Computed properties of Si4CSn3 (Pm)

The starting structure is that of Si (Fd-3m), with 3/8 of the Si replaced by Sn and 1/8 of the Si replaced by C in one ordered arrangement.

How was it computed?
The geometry is from r2SCAN (VASP, 520 eV cutoff) under symmetry constraints. Values from the machine-learned potential MACE-MPA-0 follow a separate relaxation.

Computing times, on virtual CPUs of a shared Intel Xeon server
Method | k-points | One run
r2SCAN (VASP) | 7×10×5 | not given
r2SCAN (GPAW) | 7×10×5 | 4.9 min on 8 CPUs
TPSS (VASP) | 7×10×5 | not given
MACE-MPA-0 | n/a | under 1 s on 1 CPU
One run is the wall time to compute the 8-atom cell from scratch, at fixed geometry with those k-points, plus any analysis of its bands, orbitals and charges, which differs between methods.

The formation energy's elemental references include diamond-cubic C. The density of states is a broadened average over interpolated bands, and can be 20% or more from the value at the Fermi level itself.

Where are the atoms?
The crystal is monoclinic (Pm). Its primitive cell in extended XYZ format, in Å:
8
Lattice="5.648 0 -0.0021 0 3.8696 0 -0.0841 0 8.039" pbc="T T T"
C 4.052 0 1.732
Si 4.273 0 6.267
Si 2.921 0 0.199
Si 1.566 1.935 0.031
Si -0.009 1.935 6.289
Sn 3.121 0 3.81
Sn 1.151 1.935 4.035
Sn 5.265 1.935 1.744

What is known of its stability?
At 0 K, MACE-MPA-0 finds no imaginary vibration in a supercell of 32 atoms. In r2SCAN it is unstable against its elements.

What does the calculation predict?
Property | r2SCAN | MACE-MPA-0
Formation energy (eV/atom) | 0.332 | 0.276
Volume per atom (Å³) | 21.96 | 22.33
Bulk modulus (GPa) | n/a | 73
Density of states at E_F (states/eV per atom) | 0.18 | n/a

It has no band gap in r2SCAN. The tight-binding model GFN1-xTB has no result, as it relaxes the parent to another structure.